Relaxed structures: BaZnBO3F

One point defect at a time was put into BaZnBO3F: B vacancy; O vacancy; F vacancy. The perfect cell has 28 atoms. Its lattice was held, and the atoms relaxed.

BaZnBO3F (P-6), relaxed in PBE (GPAW):
{"group": "P-6", "cell": {"a": 5.111, "c": 4.355}, "sites": [["B", "1c", "1/3", "2/3", 0], ["Ba", "1f", "2/3", "1/3", 0.5], ["F", "1b", 0, 0, 0.5], ["O", "3j", 0.0504, 0.4086, 0], ["Zn", "1a", 0, 0, 0]]}

A neutral B vacancy in BaZnBO3F (P-6), 28-atom cell, spin-polarized, relaxed in PBE (GPAW):
27
Lattice="-5.1112 0 -4.3553 5.1112 0 -4.3553 0 -8.8529 -4.3553" pbc="T T T"
F -0.11 -5.911 -10.874
Ba -0.063 -8.796 -10.847
O -1.708 -8.668 -8.832
O 1.202 -7.471 -8.766
O -2.109 -5.866 -8.766
O 3.354 -8.548 -8.699
B 2.59 -7.388 -8.731
O 3.228 -6.157 -8.733
Zn -0.077 -5.98 -8.642
O 0.701 -4.163 -8.618
O -1.423 -3.069 -8.593
B -0.047 -2.983 -8.593
O 0.582 -1.748 -8.566
O -3.091 -6.752 -8.26
Ba 2.567 -4.367 -6.602
F -2.96 -1.634 -6.605
F 0.126 -6.216 -6.458
Ba -2.694 -4.439 -6.504
F 2.72 -1.607 -6.515
O 0.557 -1.698 -4.565
O -1.421 -3.079 -4.494
B -0.043 -2.944 -4.502
Zn 0.063 -5.879 -4.372
O 0.765 -4.069 -4.442
Zn -2.602 -1.466 -4.433
Zn 2.522 -1.498 -4.369
Ba -0.14 -0.103 -2.345

A neutral O vacancy in BaZnBO3F (P-6), 28-atom cell, relaxed in PBE (GPAW):
27
Lattice="-5.1112 0 -4.3553 5.1112 0 -4.3553 0 -8.8529 -4.3553" pbc="T T T"
Ba -0.037 -8.846 -10.847
F 0.019 -5.956 -10.83
O 3.4 -8.568 -8.711
O -2.172 -8.408 -8.711
O 1.261 -7.473 -8.711
B 2.655 -7.388 -8.711
B -2.759 -7.166 -8.711
O 3.326 -6.181 -8.711
O -1.955 -6.056 -8.711
Zn 0.041 -5.9 -8.711
O 0.795 -4.059 -8.711
O -1.398 -3.072 -8.711
B -0.021 -2.936 -8.711
O 0.544 -1.664 -8.711
Ba -0.037 -8.846 -6.574
F 0.019 -5.956 -6.591
Ba 2.605 -4.45 -6.567
Ba -2.506 -4.45 -6.499
F -2.549 -1.453 -6.522
F 2.562 -1.453 -6.544
Zn 0.31 -6.156 -4.355
O 0.756 -4.109 -4.355
O -1.405 -3.028 -4.355
B -0.013 -2.968 -4.355
O 0.574 -1.691 -4.355
Zn -2.616 -1.486 -4.355
Zn 2.541 -1.491 -4.355

A neutral F vacancy in BaZnBO3F (P-6), 28-atom cell, spin-polarized, relaxed in PBE (GPAW):
27
Lattice="-5.1112 0 -4.3553 5.1112 0 -4.3553 0 -8.8529 -4.3553" pbc="T T T"
Zn -0.003 -5.89 -9.252
O 0.786 -4.098 -8.985
B -0.002 -2.949 -8.951
O -1.937 -6.134 -8.881
O -1.381 -3.061 -8.907
O 0.603 -1.699 -8.908
O -1.804 -8.53 -8.755
O 1.173 -7.439 -8.848
O 3.307 -8.53 -8.667
B -2.559 -7.366 -8.737
B 2.552 -7.366 -8.684
O -3.938 -7.439 -8.574
O 3.175 -6.134 -8.54
Ba -0.058 -8.643 -6.533
F -0.014 -5.859 -6.533
Ba -2.276 -4.423 -6.533
Ba 2.267 -4.417 -6.533
F -2.222 -1.673 -6.533
F 2.327 -1.451 -6.533
Ba 0.006 -0.142 -6.533
Zn -2.558 -1.499 -4.369
Zn 2.553 -1.499 -4.342
O -1.381 -3.061 -4.159
O 0.603 -1.699 -4.158
O 0.786 -4.098 -4.081
B -0.002 -2.949 -4.115
Zn -0.003 -5.89 -3.814
